Relaxed structures: Zr3GeO

Films of Zr3GeO with (110) faces were cut to different thicknesses. Each has the bulk's composition, and bare surfaces. Indices refer to the conventional cell of the ordered crystal (Cmcm). The in-plane lattice was held at the bulk's, and all atoms relaxed.

The (110) surface of Zr3GeO (Cmcm), 6.7 Å film, relaxed in r2SCAN:
20
Lattice="8.5628 0 0 0 5.8094 0 0 0 18.7999" pbc="T T F"
Ge 2.141 3.976 6.605
Zr 4.68 5.13 6.647
Zr 8.164 5.13 6.647
Zr 6.422 1.64 7.682
O 4.293 1.102 7.845
O 8.551 1.102 7.845
Zr 2.141 0.536 8.052
Ge 6.422 4.256 8.482
Zr 0.493 3.116 8.777
Zr 3.788 3.116 8.777
Zr 4.774 0.182 10.023
Zr 8.07 0.182 10.023
Ge 2.141 4.851 10.318
Zr 6.422 2.762 10.748
O 0.012 2.196 10.955
O 4.27 2.196 10.955
Zr 2.141 1.658 11.118
Zr 0.399 3.978 12.153
Zr 3.882 3.978 12.153
Ge 6.422 5.131 12.195

The (110) surface of Zr3GeO (Cmcm), 6.7 Å film, relaxed in PBEsol:
20
Lattice="8.5156 0 0 0 5.7246 0 0 0 18.7999" pbc="T T F"
Ge 2.129 3.871 6.635
Zr 4.674 5.004 6.689
Zr 8.099 5.004 6.689
Zr 6.387 1.626 7.676
O 4.274 1.071 7.829
O 8.5 1.071 7.829
Zr 2.129 0.544 8.011
Ge 6.387 4.192 8.548
Zr 0.479 3.052 8.8
Zr 3.779 3.052 8.8
Zr 4.737 0.198 10
Zr 8.037 0.198 10
Ge 2.129 4.782 10.252
Zr 6.387 2.706 10.789
O 0.016 2.179 10.971
O 4.242 2.179 10.971
Zr 2.129 1.624 11.123
Zr 0.416 3.97 12.11
Zr 3.842 3.97 12.11
Ge 6.387 5.104 12.165

The (110) surface of Zr3GeO (Cmcm), 6.7 Å film, relaxed in r2SCAN+D3(BJ):
20
Lattice="8.5341 0 0 0 5.7776 0 0 0 18.7999" pbc="T T F"
Ge 2.134 3.929 6.605
Zr 4.674 5.082 6.641
Zr 8.127 5.082 6.641
Zr 6.401 1.637 7.669
O 4.282 1.088 7.839
O 8.519 1.088 7.839
Zr 2.134 0.527 8.035
Ge 6.401 4.232 8.497
Zr 0.492 3.092 8.785
Zr 3.776 3.092 8.785
Zr 4.759 0.187 10.015
Zr 8.043 0.187 10.015
Ge 2.134 4.825 10.303
Zr 6.401 2.753 10.764
O 0.015 2.192 10.961
O 4.252 2.192 10.961
Zr 2.134 1.643 11.131
Zr 0.407 3.976 12.159
Zr 3.86 3.976 12.159
Ge 6.401 5.128 12.195

The (110) surface of Zr3GeO (Cmcm), 10.1 Å film, relaxed in r2SCAN:
30
Lattice="8.5628 0 0 0 5.8094 0 0 0 22.1508" pbc="T T F"
Ge 2.141 3.965 6.612
Zr 4.732 5.083 6.656
Zr 8.112 5.083 6.656
Zr 6.422 1.73 7.59
O 4.317 1.111 7.78
O 8.527 1.111 7.78
Zr 2.141 0.571 7.949
Ge 6.422 4.239 8.554
Zr 0.49 3.126 8.805
Zr 3.791 3.126 8.805
Zr 4.749 0.249 9.899
Zr 8.095 0.249 9.899
Ge 2.141 4.891 10.191
Zr 6.422 2.788 10.899
O 0 2.199 11.075
O 4.281 2.199 11.075
Zr 2.141 1.609 11.252
Ge 6.422 5.316 11.96
Zr 0.467 4.148 12.252
Zr 3.814 4.148 12.252
Zr 4.772 1.271 13.346
Zr 8.072 1.271 13.346
Ge 2.141 0.158 13.596
Zr 6.422 3.826 14.202
O 0.036 3.286 14.371
O 4.246 3.286 14.371
Zr 2.141 2.667 14.561
Ge 6.422 0.432 15.539
Zr 0.45 5.123 15.495
Zr 3.831 5.123 15.495

The (110) surface of Zr3GeO (Cmcm), 10.1 Å film, relaxed in PBEsol:
30
Lattice="8.5156 0 0 0 5.7246 0 0 0 22.1508" pbc="T T F"
Ge 2.129 3.853 6.653
Zr 4.703 4.975 6.7
Zr 8.071 4.975 6.7
Zr 6.387 1.687 7.618
O 4.29 1.077 7.786
O 8.483 1.077 7.786
Zr 2.129 0.557 7.951
Ge 6.387 4.186 8.598
Zr 0.479 3.054 8.835
Zr 3.779 3.054 8.835
Zr 4.713 0.253 9.911
Zr 8.061 0.253 9.911
Ge 2.129 4.807 10.193
Zr 6.387 2.733 10.907
O 0 2.167 11.075
O 4.258 2.167 11.075
Zr 2.129 1.6 11.243
Ge 6.387 5.25 11.958
Zr 0.455 4.08 12.239
Zr 3.803 4.08 12.239
Zr 4.736 1.28 13.316
Zr 8.037 1.28 13.316
Ge 2.129 0.147 13.553
Zr 6.387 3.776 14.2
O 0.032 3.256 14.365
O 4.225 3.256 14.365
Zr 2.129 2.646 14.532
Ge 6.387 0.48 15.498
Zr 0.445 5.083 15.451
Zr 3.813 5.083 15.451

The (110) surface of Zr3GeO (Cmcm), 10.1 Å film, relaxed in r2SCAN+D3(BJ):
30
Lattice="8.5341 0 0 0 5.7776 0 0 0 22.1508" pbc="T T F"
Ge 2.134 3.916 6.62
Zr 4.72 5.035 6.655
Zr 8.081 5.035 6.655
Zr 6.401 1.717 7.586
O 4.303 1.095 7.779
O 8.498 1.095 7.779
Zr 2.134 0.556 7.947
Ge 6.401 4.214 8.566
Zr 0.488 3.099 8.815
Zr 3.779 3.099 8.815
Zr 4.732 0.246 9.898
Zr 8.069 0.246 9.898
Ge 2.134 4.857 10.193
Zr 6.401 2.774 10.9
O 0 2.187 11.075
O 4.267 2.187 11.075
Zr 2.134 1.599 11.251
Ge 6.401 5.293 11.958
Zr 0.465 4.128 12.253
Zr 3.802 4.128 12.253
Zr 4.755 1.275 13.336
Zr 8.046 1.275 13.336
Ge 2.134 0.159 13.585
Zr 6.401 3.817 14.204
O 0.036 3.278 14.371
O 4.231 3.278 14.371
Zr 2.134 2.656 14.565
Ge 6.401 0.457 15.531
Zr 0.453 5.116 15.496
Zr 3.814 5.116 15.496

The (110) surface of Zr3GeO (Cmcm), 13.4 Å film, relaxed in r2SCAN:
40
Lattice="8.5628 0 0 0 5.8094 0 0 0 25.5017" pbc="T T F"
Ge 2.141 3.963 6.608
Zr 4.728 5.08 6.637
Zr 8.116 5.08 6.637
Zr 6.422 1.739 7.562
O 4.317 1.114 7.765
O 8.527 1.114 7.765
Zr 2.141 0.57 7.937
Ge 6.422 4.244 8.533
Zr 0.482 3.127 8.805
Zr 3.799 3.127 8.805
Zr 4.758 0.249 9.876
Zr 8.086 0.249 9.876
Ge 2.141 4.888 10.188
Zr 6.422 2.828 10.868
O 4.282 2.214 11.065
O 8.562 2.214 11.065
Zr 2.141 1.627 11.233
Ge 6.422 5.324 11.95
Zr 0.467 4.178 12.282
Zr 3.814 4.178 12.282
Zr 4.749 1.319 13.22
Zr 8.096 1.319 13.22
Ge 2.141 0.173 13.551
Zr 6.422 3.87 14.269
O 0.001 3.282 14.437
O 4.28 3.282 14.437
Zr 2.141 2.668 14.634
Ge 6.422 0.609 15.313
Zr 0.477 5.248 15.626
Zr 3.805 5.248 15.626
Zr 4.763 2.37 16.697
Zr 8.081 2.37 16.697
Ge 2.141 1.253 16.969
Zr 6.422 4.927 17.565
O 0.036 4.383 17.737
O 4.245 4.383 17.737
Zr 2.141 3.758 17.94
Zr 0.447 0.416 18.865
Zr 3.835 0.416 18.865
Ge 6.422 1.534 18.894

The (110) surface of Zr3GeO (Cmcm), 13.4 Å film, relaxed in PBEsol:
40
Lattice="8.5156 0 0 0 5.7246 0 0 0 25.5017" pbc="T T F"
Ge 2.129 3.848 6.659
Zr 4.697 4.968 6.69
Zr 8.077 4.968 6.69
Zr 6.387 1.688 7.606
O 4.29 1.073 7.781
O 8.483 1.073 7.781
Zr 2.129 0.551 7.949
Ge 6.387 4.187 8.583
Zr 0.471 3.046 8.848
Zr 3.787 3.046 8.848
Zr 4.717 0.249 9.898
Zr 8.056 0.249 9.898
Ge 2.129 4.797 10.203
Zr 6.387 2.76 10.891
O 0.002 2.176 11.076
O 4.255 2.176 11.076
Zr 2.129 1.598 11.245
Ge 6.387 5.264 11.953
Zr 0.454 4.096 12.279
Zr 3.804 4.096 12.279
Zr 4.712 1.32 13.223
Zr 8.062 1.32 13.223
Ge 2.129 0.152 13.549
Zr 6.387 3.818 14.257
O 4.26 3.241 14.426
O 8.513 3.241 14.426
Zr 2.129 2.656 14.611
Ge 6.387 0.62 15.299
Zr 0.459 5.167 15.603
Zr 3.799 5.167 15.603
Zr 4.729 2.371 16.654
Zr 8.044 2.371 16.654
Ge 2.129 1.23 16.918
Zr 6.387 4.865 17.553
O 0.032 4.343 17.721
O 4.225 4.343 17.721
Zr 2.129 3.729 17.895
Zr 0.439 0.448 18.811
Zr 3.819 0.448 18.811
Ge 6.387 1.569 18.842

The (110) surface of Zr3GeO (Cmcm), 13.4 Å film, relaxed in r2SCAN+D3(BJ):
40
Lattice="8.5341 0 0 0 5.7776 0 0 0 25.5017" pbc="T T F"
Ge 2.134 3.913 6.623
Zr 4.718 5.03 6.642
Zr 8.083 5.03 6.642
Zr 6.401 1.725 7.565
O 4.304 1.095 7.77
O 8.497 1.095 7.77
Zr 2.134 0.555 7.941
Ge 6.401 4.217 8.55
Zr 0.48 3.098 8.823
Zr 3.787 3.098 8.823
Zr 4.741 0.243 9.882
Zr 8.06 0.243 9.882
Ge 2.134 4.854 10.196
Zr 6.401 2.808 10.876
O 0 2.199 11.067
O 4.267 2.199 11.067
Zr 2.134 1.612 11.239
Ge 6.401 5.299 11.951
Zr 0.464 4.153 12.284
Zr 3.803 4.153 12.284
Zr 4.731 1.314 13.218
Zr 8.07 1.314 13.218
Ge 2.134 0.167 13.551
Zr 6.401 3.854 14.263
O 0 3.268 14.435
O 4.267 3.268 14.435
Zr 2.134 2.659 14.626
Ge 6.401 0.613 15.306
Zr 0.474 5.224 15.62
Zr 3.793 5.224 15.62
Zr 4.747 2.369 16.679
Zr 8.055 2.369 16.679
Ge 2.134 1.25 16.951
Zr 6.401 4.912 17.561
O 0.037 4.371 17.732
O 4.23 4.371 17.732
Zr 2.134 3.741 17.937
Zr 0.451 0.436 18.859
Zr 3.816 0.436 18.859
Ge 6.401 1.554 18.879
